Computed properties of MnNi2Ga3 (P4/mmm)

MnNi2Ga3 was built from MnFe2Al3 (P4/mmm) by replacing Fe by Ni, then replacing Al by Ga.

We optimised the atoms and lattice with plane-wave r2SCAN, keeping the symmetry. For comparison we relaxed it with the hybrid HSE06 and PBEsol.

Computing times, on virtual CPUs of a shared AMD EPYC server
Method | k-points | One run
r2SCAN | 11×11×2 | 2.2 min on 1 CPU
PBEsol | 11×11×2 | 81 s on 1 CPU
r2SCAN (second run) | 11×11×2 | 80 s on 1 CPU
HSE06 | 10×10×2 | 59 s on 12 CPUs
PBEsol+DMFT (w2dynamics) | 14×14×4 | not given
One run is the wall time to compute the 12-atom cell from scratch, at fixed geometry with those k-points, plus any analysis of its bands, orbitals and charges, which differs between methods. DMFT's k-points and times are for primitive cells, which can have fewer atoms, and one run covers its bands and all the iterations of its loop.

r2SCAN tends to overstate a metal's moments. The formation energy's elemental references include antiferromagnetic fcc Mn. HSE06 tends to make a metal's bands too wide and its moments too large, so a GGA is often nearer to measurement. The density of states is a broadened average over interpolated bands, and can be 20% or more from the value at the Fermi level itself. Bulk MnNi2Ga3 was computed with one antiparallel order, which can lower its symmetry. At its relaxed geometry under PBEsol, the parallel order ends about 25 meV per magnetic atom lower, so the moment, gap and stability given are not the ground state's. That test may not hold for r2SCAN, which finds much larger moments.

data_MnNi2Ga3
_symmetry_space_group_name_H-M 'P4/mmm'
_symmetry_Int_Tables_number 123
_cell_length_a 2.818
_cell_length_b 2.818
_cell_length_c 9.532
_cell_angle_alpha 90
_cell_angle_beta 90
_cell_angle_gamma 90
loop_
_atom_site_label
_atom_site_fract_x
_atom_site_fract_y
_atom_site_fract_z
Ga1 0.5 0.5 0.5
Ga2 0.5 0.5 0.1862
Mn1 0 0 0
Ni1 0 0 0.3451

Property | r2SCAN | HSE06 | PBEsol
Formation energy (eV/atom) | −0.314 | −0.332 | −0.323
Volume per atom (Å³) | 12.61 | 13.03 | 12.11
Bulk modulus (GPa) | 135 | n/a | 167
Density of states within 0.4 eV of E_F (states/eV per atom) | 0.45 | 0.31 | 0.47
Shear modulus (GPa) | 49 | n/a | 65
Debye temperature from elasticity (K) | 346 | n/a | 397

It has no band gap in r2SCAN, and the states at the Fermi level are mainly Ni d and Mn d. It has none in HSE06 either. Dynamical mean-field theory (PBEsol+DMFT in w2dynamics; U = 6 eV and J = 0.76 eV on Mn d; U = 8.5 eV and J = 0.93 eV on Ni d) describes the paramagnet at 600 K. Such results depend on U and J. The paramagnet is a bad metal, in which d electrons of Mn scatter too strongly to form quasiparticles, so it has no mass enhancement. It has unscreened d moments of up to 2.9 μB.

At 0 K, PBEsol finds no imaginary vibration at the zone centre.